Relaxed structures: Ru4AsP

In Ru4AsP, one As atom in 4 was replaced by Zn, Ge or Sn. All runs used one cell of 24 atoms, in which the atoms and the lattice relaxed.

Ru4AsP (P4mm), relaxed in PBEsol (VASP):
{"group": "P4mm", "cell": {"a": 3.773, "c": 5.867}, "sites": [["As", "1b", 0.5, 0.5, 0.2583], ["P", "1a", 0, 0, 0.7491], ["Ru", "1a", 0, 0, 0.368], ["Ru", "1b", 0.5, 0.5, 0.6553], ["Ru", "2c", 0, 0.5, 0.9846]]}

Zn substituting for As in Ru4AsP (P4mm), 1 in 4, relaxed in r2SCAN (VASP):
{"group": "I4mm", "cell": {"a": 7.58, "c": 11.786}, "sites": [["As", "2a", 0, 0, 0.1201], ["As", "4b", 0, 0.5, 0.1198], ["P", "8c", 0.246, 0.246, 0.3777], ["Ru", "2a", 0, 0, 0.4109], ["Ru", "2a", 0, 0, 0.9231], ["Ru", "4b", 0, 0.5, 0.4207], ["Ru", "8c", 0.2488, 0.2488, 0.5675], ["Ru", "8d", 0, 0.2486, 0.7626], ["Ru", "8d", 0, 0.2511, 0.2552], ["Zn", "2a", 0, 0, 0.6133]]}

Zn substituting for As in Ru4AsP (P4mm), 1 in 4, relaxed in PBEsol (VASP):
{"group": "I4mm", "cell": {"a": 7.51, "c": 11.788}, "sites": [["As", "2a", 0, 0, 0.1191], ["As", "4b", 0, 0.5, 0.1188], ["P", "8c", 0.2458, 0.2458, 0.3791], ["Ru", "2a", 0, 0, 0.4104], ["Ru", "2a", 0, 0, 0.9226], ["Ru", "4b", 0, 0.5, 0.4199], ["Ru", "8c", 0.2487, 0.2487, 0.5692], ["Ru", "8d", 0, 0.2484, 0.7619], ["Ru", "8d", 0, 0.2512, 0.2542], ["Zn", "2a", 0, 0, 0.6126]]}

Ge substituting for As in Ru4AsP (P4mm), 1 in 4, relaxed in r2SCAN (VASP):
{"group": "I4mm", "cell": {"a": 7.61, "c": 11.742}, "sites": [["As", "2a", 0, 0, 0.1213], ["As", "4b", 0, 0.5, 0.1215], ["Ge", "2a", 0, 0, 0.6193], ["P", "8c", 0.2481, 0.2481, 0.3747], ["Ru", "2a", 0, 0, 0.4186], ["Ru", "2a", 0, 0, 0.9228], ["Ru", "4b", 0, 0.5, 0.4226], ["Ru", "8c", 0.2463, 0.2463, 0.5652], ["Ru", "8d", 0, 0.25, 0.7607], ["Ru", "8d", 0, 0.2506, 0.2568]]}

Ge substituting for As in Ru4AsP (P4mm), 1 in 4, relaxed in PBEsol (VASP):
{"group": "I4mm", "cell": {"a": 7.539, "c": 11.747}, "sites": [["As", "2a", 0, 0, 0.1202], ["As", "4b", 0, 0.5, 0.1204], ["Ge", "2a", 0, 0, 0.6181], ["P", "8c", 0.2481, 0.2481, 0.3764], ["Ru", "2a", 0, 0, 0.4179], ["Ru", "2a", 0, 0, 0.9222], ["Ru", "4b", 0, 0.5, 0.4218], ["Ru", "8c", 0.2468, 0.2468, 0.567], ["Ru", "8d", 0, 0.25, 0.7599], ["Ru", "8d", 0, 0.2505, 0.256]]}

Sn substituting for As in Ru4AsP (P4mm), 1 in 4, relaxed in r2SCAN (VASP):
{"group": "I4mm", "cell": {"a": 7.633, "c": 11.9}, "sites": [["As", "2a", 0, 0, 0.121], ["As", "4b", 0, 0.5, 0.1216], ["P", "8c", 0.2478, 0.2478, 0.3754], ["Ru", "2a", 0, 0, 0.4058], ["Ru", "2a", 0, 0, 0.9244], ["Ru", "4b", 0, 0.5, 0.4243], ["Ru", "8c", 0.2446, 0.2446, 0.0637], ["Ru", "8d", 0, 0.2513, 0.2556], ["Ru", "8d", 0, 0.2533, 0.7662], ["Sn", "2a", 0, 0, 0.6141]]}

Sn substituting for As in Ru4AsP (P4mm), 1 in 4, relaxed in PBEsol (VASP):
{"group": "I4mm", "cell": {"a": 7.559, "c": 11.904}, "sites": [["As", "2a", 0, 0, 0.1201], ["As", "4b", 0, 0.5, 0.1206], ["P", "8c", 0.2479, 0.2479, 0.377], ["Ru", "2a", 0, 0, 0.4055], ["Ru", "2a", 0, 0, 0.9239], ["Ru", "4b", 0, 0.5, 0.4234], ["Ru", "8c", 0.2435, 0.2435, 0.0654], ["Ru", "8d", 0, 0.2514, 0.2548], ["Ru", "8d", 0, 0.2532, 0.7652], ["Sn", "2a", 0, 0, 0.6129]]}
